Relaxed structures: GaAl2As3

In GaAl2As3, every As atom was replaced by N or P. Each began in the structure of GaAl2As3, and the atoms and the lattice relaxed within its symmetry.

GaAl2P3 (I-4m2), held on the lattice of GaAl2As3, relaxed in PBEsol (VASP):
{"group": "I-4m2", "cell": {"a": 4.019, "c": 16.989}, "sites": [["Al", "4e", 0, 0, 0.3335], ["Ga", "2a", 0, 0, 0], ["P", "2d", 0, 0.5, 0.75], ["P", "4f", 0, 0.5, 0.0834]]}

GaAl2P3 (I-4m2), held on the lattice of GaAl2As3, relaxed in LDA (GPAW):
{"group": "I-4m2", "cell": {"a": 3.99, "c": 16.862}, "sites": [["Al", "4e", 0, 0, 0.3334], ["Ga", "2a", 0, 0, 0], ["P", "2d", 0, 0.5, 0.75], ["P", "4f", 0, 0.5, 0.0838]]}
